Relaxed structures: H2MnFeO4

A uniaxial stress strained H2MnFeO4 along [010]. Positive strain is tensile. Indices refer to the conventional cell of the ordered crystal (Pmc21). The atoms and the rest of the lattice relaxed, so that the only stress is the imposed one.

H2MnFeO4 (Pmc21), spin-polarized, unstable to distortion according to a learned potential, relaxed in PBEsol (VASP):
{"group": "Pmc2_1", "cell": {"a": 2.894, "b": 4.505, "c": 9.822}, "sites": [["Fe", "2a", 0, 0.1963, 0.8503], ["H", "2a", 0, 0.1659, 0.5991], ["H", "2b", 0.5, 0.3461, 0.4109], ["Mn", "2b", 0.5, 0.2945, 0.1399], ["O", "2a", 0, 0.0462, 0.061], ["O", "2a", 0, 0.4531, 0.6912], ["O", "2b", 0.5, 0.0829, 0.2978], ["O", "2b", 0.5, 0.4449, 0.9498]]}

H2MnFeO4 (Pmc21), -0.5% uniaxial strain along [010], spin-polarized, relaxed in r2SCAN (VASP):
{"group": "Pmc2_1", "cell": {"a": 3.053, "b": 4.514, "c": 9.764}, "sites": [["Fe", "2a", 0, 0.1943, 0.8505], ["H", "2a", 0, 0.1684, 0.5888], ["H", "2b", 0.5, 0.3492, 0.4184], ["Mn", "2b", 0.5, 0.2912, 0.1408], ["O", "2a", 0, 0.0387, 0.0542], ["O", "2a", 0, 0.4597, 0.6977], ["O", "2b", 0.5, 0.0661, 0.2983], ["O", "2b", 0.5, 0.4434, 0.9515]]}

H2MnFeO4 (Pmc21), -0.5% uniaxial strain along [010], spin-polarized, relaxed in PBEsol (VASP):
{"group": "Pmc2_1", "cell": {"a": 2.898, "b": 4.482, "c": 9.833}, "sites": [["Fe", "2a", 0, 0.197, 0.8508], ["H", "2a", 0, 0.1673, 0.5992], ["H", "2b", 0.5, 0.3437, 0.4107], ["Mn", "2b", 0.5, 0.2942, 0.1396], ["O", "2a", 0, 0.0457, 0.0606], ["O", "2a", 0, 0.4527, 0.6915], ["O", "2b", 0.5, 0.0821, 0.2975], ["O", "2b", 0.5, 0.4466, 0.9501]]}

H2MnFeO4 (Pmc21), -1% uniaxial strain along [010], spin-polarized, relaxed in r2SCAN (VASP):
{"group": "Pmc2_1", "cell": {"a": 3.057, "b": 4.491, "c": 9.776}, "sites": [["Fe", "2a", 0, 0.1949, 0.8508], ["H", "2a", 0, 0.1703, 0.589], ["H", "2b", 0.5, 0.3471, 0.4183], ["Mn", "2b", 0.5, 0.2908, 0.1406], ["O", "2a", 0, 0.0376, 0.0539], ["O", "2a", 0, 0.4601, 0.6978], ["O", "2b", 0.5, 0.0654, 0.2981], ["O", "2b", 0.5, 0.4444, 0.9516]]}

H2MnFeO4 (Pmc21), -1% uniaxial strain along [010], spin-polarized, relaxed in PBEsol (VASP):
{"group": "Pmc2_1", "cell": {"a": 2.901, "b": 4.459, "c": 9.846}, "sites": [["Fe", "2a", 0, 0.1978, 0.8511], ["H", "2a", 0, 0.1692, 0.5993], ["H", "2b", 0.5, 0.3416, 0.4107], ["Mn", "2b", 0.5, 0.2936, 0.1394], ["O", "2a", 0, 0.0447, 0.0603], ["O", "2a", 0, 0.453, 0.6916], ["O", "2b", 0.5, 0.0812, 0.2972], ["O", "2b", 0.5, 0.4477, 0.9503]]}

H2MnFeO4 (Pmc21), -1.5% uniaxial strain along [010], spin-polarized, relaxed in r2SCAN (VASP):
{"group": "Pmc2_1", "cell": {"a": 3.06, "b": 4.469, "c": 9.789}, "sites": [["Fe", "2a", 0, 0.1955, 0.851], ["H", "2a", 0, 0.172, 0.5892], ["H", "2b", 0.5, 0.3452, 0.4183], ["Mn", "2b", 0.5, 0.2903, 0.1404], ["O", "2a", 0, 0.0366, 0.0536], ["O", "2a", 0, 0.4605, 0.6978], ["O", "2b", 0.5, 0.0648, 0.2978], ["O", "2b", 0.5, 0.4454, 0.9518]]}

H2MnFeO4 (Pmc21), -1.5% uniaxial strain along [010], spin-polarized, relaxed in PBEsol (VASP):
{"group": "Pmc2_1", "cell": {"a": 2.904, "b": 4.437, "c": 9.86}, "sites": [["Fe", "2a", 0, 0.1986, 0.8515], ["H", "2a", 0, 0.1712, 0.5994], ["H", "2b", 0.5, 0.3396, 0.4107], ["Mn", "2b", 0.5, 0.2929, 0.1392], ["O", "2a", 0, 0.0437, 0.06], ["O", "2a", 0, 0.4535, 0.6917], ["O", "2b", 0.5, 0.0801, 0.2969], ["O", "2b", 0.5, 0.449, 0.9506]]}

H2MnFeO4 (Pmc21), -1.5% uniaxial strain along [010], other dimensions held, spin-polarized, relaxed in r2SCAN (VASP):
{"group": "Pmc2_1", "cell": {"a": 3.05, "b": 4.469, "c": 9.748}, "sites": [["Fe", "2a", 0, 0.1952, 0.8513], ["H", "2a", 0, 0.1728, 0.5895], ["H", "2b", 0.5, 0.3444, 0.4177], ["Mn", "2b", 0.5, 0.2904, 0.1403], ["O", "2a", 0, 0.0362, 0.0538], ["O", "2a", 0, 0.4596, 0.6974], ["O", "2b", 0.5, 0.0663, 0.2984], ["O", "2b", 0.5, 0.446, 0.9517]]}
